Relaxed structures: Cu2GaAlO4

In Cu2GaAlO4, every Cu atom was replaced by Ag or Au. Each began in the structure of Cu2GaAlO4, and the atoms and the lattice relaxed within its symmetry.

Cu2GaAlO4 (Pnnm), relaxed in r2SCAN:
{"group": "Pnnm", "cell": {"a": 5.043, "b": 11.361, "c": 2.903}, "sites": [["Al", "2c", 0, 0.5, 0], ["Cu", "4g", 0.1668, 0.2507, 0.5], ["Ga", "2a", 0, 0, 0], ["O", "4g", 0.1572, 0.4138, 0.5], ["O", "4g", 0.1767, 0.0873, 0.5]]}

Ag2GaAlO4 (Pnnm), relaxed in PBEsol:
{"group": "Pnnm", "cell": {"a": 5.089, "b": 12.266, "c": 2.931}, "sites": [["Ag", "4g", 0.1668, 0.2507, 0.5], ["Al", "2c", 0, 0.5, 0], ["Ga", "2a", 0, 0, 0], ["O", "4g", 0.1571, 0.4205, 0.5], ["O", "4g", 0.1765, 0.0806, 0.5]]}

Au2GaAlO4 (Pnnm), relaxed in PBEsol:
{"group": "Pnnm", "cell": {"a": 5.114, "b": 12.225, "c": 2.945}, "sites": [["Al", "2c", 0, 0.5, 0], ["Au", "4g", 0.1668, 0.2507, 0.5], ["Ga", "2a", 0, 0, 0], ["O", "4g", 0.1569, 0.4211, 0.5], ["O", "4g", 0.1766, 0.0799, 0.5]]}
